Relaxed structures: Nb3Co4Ge4

In Nb3Co4Ge4, a fraction x of the Nb atoms was replaced by Zr. Every composition used one cell of 11 atoms with 3 of these sites, and the atoms and the lattice relaxed.

ZrNb2Co4Ge4 (Immm), relaxed in PBEsol:
{"group": "Immm", "cell": {"a": 3.739, "b": 6.535, "c": 12.494}, "sites": [["Co", "8l", 0, 0.2969, 0.3217], ["Ge", "4h", 0, 0.1964, 0.5], ["Ge", "4i", 0, 0, 0.2158], ["Nb", "4j", 0, 0.5, 0.1269], ["Zr", "2a", 0, 0, 0]]}

ZrNb2Co4Ge4 (Immm), relaxed in HSE06:
{"group": "Immm", "cell": {"a": 3.742, "b": 6.531, "c": 12.49}, "sites": [["Co", "8l", 0, 0.2964, 0.3208], ["Ge", "4h", 0, 0.1962, 0.5], ["Ge", "4i", 0, 0, 0.215], ["Nb", "4j", 0, 0.5, 0.1282], ["Zr", "2a", 0, 0, 0]]}

Zr2NbCo4Ge4 (Imm2), relaxed in PBEsol:
{"group": "Imm2", "cell": {"a": 3.772, "b": 6.535, "c": 12.662}, "sites": [["Co", "4d", 0, 0.2967, 0.6772], ["Co", "4d", 0, 0.2991, 0.3219], ["Ge", "2a", 0, 0, 0.2143], ["Ge", "2a", 0, 0, 0.7837], ["Ge", "4d", 0, 0.1981, 0.5017], ["Nb", "2b", 0, 0.5, 0.1283], ["Zr", "2a", 0, 0, 0.9999], ["Zr", "2b", 0, 0.5, 0.8723]]}

Zr2NbCo4Ge4 (Imm2), relaxed in HSE06:
{"group": "Imm2", "cell": {"a": 3.773, "b": 6.547, "c": 12.676}, "sites": [["Co", "4d", 0, 0.2962, 0.6786], ["Co", "4d", 0, 0.2977, 0.3205], ["Ge", "2a", 0, 0, 0.2129], ["Ge", "2a", 0, 0, 0.7845], ["Ge", "4d", 0, 0.1974, 0.5021], ["Nb", "2b", 0, 0.5, 0.1304], ["Zr", "2a", 0, 0, 0.9993], ["Zr", "2b", 0, 0.5, 0.8704]]}

Zr3Co4Ge4 (Immm), relaxed in HSE06:
{"group": "Immm", "cell": {"a": 3.804, "b": 6.571, "c": 12.869}, "sites": [["Co", "8l", 0, 0.2972, 0.3211], ["Ge", "4h", 0, 0.1995, 0.5], ["Ge", "4i", 0, 0, 0.2127], ["Zr", "2a", 0, 0, 0], ["Zr", "4j", 0, 0.5, 0.1319]]}
